Relaxed structures: Ti2InS

In Ti2InS, every In atom was replaced by Ga or Y. Each began in the structure of Ti2InS, and the atoms and the lattice relaxed within its symmetry.

Ti2InS (R3m), relaxed in BEEF-vdW (VASP):
{"group": "R3m", "cell": {"a": 3.383, "c": 21.837}, "sites": [["In", "3a", 0, 0, 0.5619], ["S", "3a", 0, 0, 0.3942], ["Ti", "3a", 0, 0, 0.7889], ["Ti", "3a", 0, 0, 0.9997]]}

Ti2InS (R3m), relaxed in r2SCAN+SOC (our DFT code):
{"group": "R3m", "cell": {"a": 3.363, "c": 21.654}, "sites": [["In", "3a", 0, 0, 0.562], ["S", "3a", 0, 0, 0.3942], ["Ti", "3a", 0, 0, 0.7893], ["Ti", "3a", 0, 0, 0.9994]]}

Ti2GaS (R3m), relaxed in PBEsol (our DFT code):
{"group": "R3m", "cell": {"a": 3.287, "c": 20.16}, "sites": [["Ga", "3a", 0, 0, 0.4378], ["S", "3a", 0, 0, 0.6058], ["Ti", "3a", 0, 0, 0.0066], ["Ti", "3a", 0, 0, 0.2049]]}

Ti2GaS (R3m), relaxed in BEEF-vdW (VASP):
{"group": "R3m", "cell": {"a": 3.317, "c": 20.645}, "sites": [["Ga", "3a", 0, 0, 0.5622], ["S", "3a", 0, 0, 0.3941], ["Ti", "3a", 0, 0, 0.7957], ["Ti", "3a", 0, 0, 0.9927]]}

Ti2GaS (R3m), relaxed in HSE06 (our DFT code):
{"group": "R3m", "cell": {"a": 3.291, "c": 20.339}, "sites": [["Ga", "3a", 0, 0, 0.4377], ["S", "3a", 0, 0, 0.6059], ["Ti", "3a", 0, 0, 0.0061], ["Ti", "3a", 0, 0, 0.2055]]}

Ti2GaS (R3m), relaxed in HSEsol (our DFT code):
{"group": "R3m", "cell": {"a": 3.267, "c": 20.113}, "sites": [["Ga", "3a", 0, 0, 0.4378], ["S", "3a", 0, 0, 0.6059], ["Ti", "3a", 0, 0, 0.0061], ["Ti", "3a", 0, 0, 0.2055]]}

Ti2YS (R3m), relaxed in PBEsol (our DFT code):
{"group": "R3m", "cell": {"a": 3.43, "c": 23.164}, "sites": [["S", "3a", 0, 0, 0.3948], ["Ti", "3a", 0, 0, 0.008], ["Ti", "3a", 0, 0, 0.7827], ["Y", "3a", 0, 0, 0.5593]]}

Ti2YS (R3m), relaxed in BEEF-vdW (VASP):
{"group": "R3m", "cell": {"a": 3.466, "c": 23.502}, "sites": [["S", "3a", 0, 0, 0.6052], ["Ti", "3a", 0, 0, 0.2165], ["Ti", "3a", 0, 0, 0.993], ["Y", "3a", 0, 0, 0.4404]]}

Ti2YS (R3m), relaxed in r2SCAN+SOC (our DFT code):
{"group": "R3m", "cell": {"a": 3.47, "c": 23.519}, "sites": [["S", "3a", 0, 0, 0.395], ["Ti", "3a", 0, 0, 0.0081], ["Ti", "3a", 0, 0, 0.7824], ["Y", "3a", 0, 0, 0.5593]]}

Ti2YS (R3m), relaxed in HSE06 (our DFT code):
{"group": "R3m", "cell": {"a": 3.473, "c": 23.217}, "sites": [["S", "3a", 0, 0, 0.3951], ["Ti", "3a", 0, 0, 0.0096], ["Ti", "3a", 0, 0, 0.7813], ["Y", "3a", 0, 0, 0.5588]]}

Ti2YS (R3m), relaxed in HSEsol (our DFT code):
{"group": "R3m", "cell": {"a": 3.44, "c": 23.018}, "sites": [["S", "3a", 0, 0, 0.6049], ["Ti", "3a", 0, 0, 0.2184], ["Ti", "3a", 0, 0, 0.9906], ["Y", "3a", 0, 0, 0.4413]]}

Ti2YS (R3m), held on the lattice of Ti2InS, relaxed in r2SCAN (our DFT code):
{"group": "R3m", "cell": {"a": 3.363, "c": 21.663}, "sites": [["S", "3a", 0, 0, 0.3949], ["Ti", "3a", 0, 0, 0.0045], ["Ti", "3a", 0, 0, 0.7857], ["Y", "3a", 0, 0, 0.5598]]}

Ti2YS (R3m), held on the lattice of Ti2InS, relaxed in PBEsol (our DFT code):
{"group": "R3m", "cell": {"a": 3.34, "c": 21.384}, "sites": [["S", "3a", 0, 0, 0.3947], ["Ti", "3a", 0, 0, 0.0042], ["Ti", "3a", 0, 0, 0.786], ["Y", "3a", 0, 0, 0.5599]]}

Ti2YS (R3m), held on the lattice of Ti2InS, relaxed in BEEF-vdW (VASP):
{"group": "R3m", "cell": {"a": 3.383, "c": 21.84}, "sites": [["S", "3a", 0, 0, 0.3947], ["Ti", "3a", 0, 0, 0.004], ["Ti", "3a", 0, 0, 0.786], ["Y", "3a", 0, 0, 0.56]]}

Ti2YS (R3m), held on the lattice of Ti2InS, relaxed in HSE06 (our DFT code):
{"group": "R3m", "cell": {"a": 3.347, "c": 21.513}, "sites": [["S", "3a", 0, 0, 0.6051], ["Ti", "3a", 0, 0, 0.2151], ["Ti", "3a", 0, 0, 0.9947], ["Y", "3a", 0, 0, 0.4403]]}

Ti2YS (R3m), held on the lattice of Ti2InS, relaxed in HSEsol (our DFT code):
{"group": "R3m", "cell": {"a": 3.318, "c": 21.294}, "sites": [["S", "3a", 0, 0, 0.6052], ["Ti", "3a", 0, 0, 0.2147], ["Ti", "3a", 0, 0, 0.9951], ["Y", "3a", 0, 0, 0.4403]]}
